Monoclinic BiSb2GaSe6 from first principles

The starting structure is that of BiSbTe3 (R3m), with Te replaced by Se and half of the Bi replaced by Ga in one ordered arrangement.

Method
We optimised the atoms and lattice with plane-wave rVV10 in our DFT code, keeping the symmetry. We then ran the hybrid HSE06 (VASP) and the hybrid HSEsol+SOC (our DFT code) on the result.

Computing times, on virtual CPUs of a shared AMD EPYC server
Method | k-points | One run
rVV10 (our DFT code) | 7×4×7 | 2.4 min on 1 CPU
r2SCAN+rVV10 (VASP) | 7×4×7 | not given
HSE06 (VASP) | 4×2×4 | not given
HSEsol+SOC (our DFT code) | 4×2×4 | 5.8 min on 8 CPUs
One run is the wall time to compute the 10-atom cell from scratch, at fixed geometry with those k-points, plus any analysis of its bands, orbitals and charges, which differs between methods.

HSEsol is HSE06's screened hybrid on PBEsol in place of PBE. The geometry comes from the rVV10 functional, which tends to make lattice constants too large, by up to about 3%.

Structure
The crystal is monoclinic (Cm). Its primitive cell in POSCAR format:
BiSb2GaSe6
1.0
0 4.1279 0
-0.6449 0 6.9734
9.8046 -2.0639 0.2294
Ga Se Sb Bi
1 6 2 1
Direct
0.3769 0.7467 0.7537
0.0121 0.0196 0.0242
0.3328 0.0737 0.6656
0.1853 0.3948 0.3706
0.4864 0.5609 0.9728
0.8153 0.6102 0.6305
0.6805 0.9002 0.361
0.5975 0.203 0.195
0.105 0.7003 0.2101
0.9083 0.2905 0.8165

Ga has 4 Se at 2.50 to 2.59 Å; Bi has 6 Se at 2.88 to 3.13 Å; Sb has 6 Se at 2.74 to 3.43 Å.

Stability
At 0 K, rVV10 finds no imaginary vibration at the zone centre.

Properties
Property | Method and value
Band gap (eV) | rVV10 gives 0.36, HSE06 gives 0.85, HSEsol+SOC gives 0.63
Formation energy (eV/atom) | rVV10 gives −0.308
Volume per atom (Å³) | rVV10 gives 28.28
Harmonic-mean electron mass (m_e) | rVV10 gives 0.279
Harmonic-mean hole mass (m_e) | rVV10 gives 0.41
Highest TO phonon at Γ (cm⁻¹) | rVV10 gives 202

In rVV10 the gap is indirect; the valence edge is mainly Se p; the conduction edge is mainly Sb p and Se p.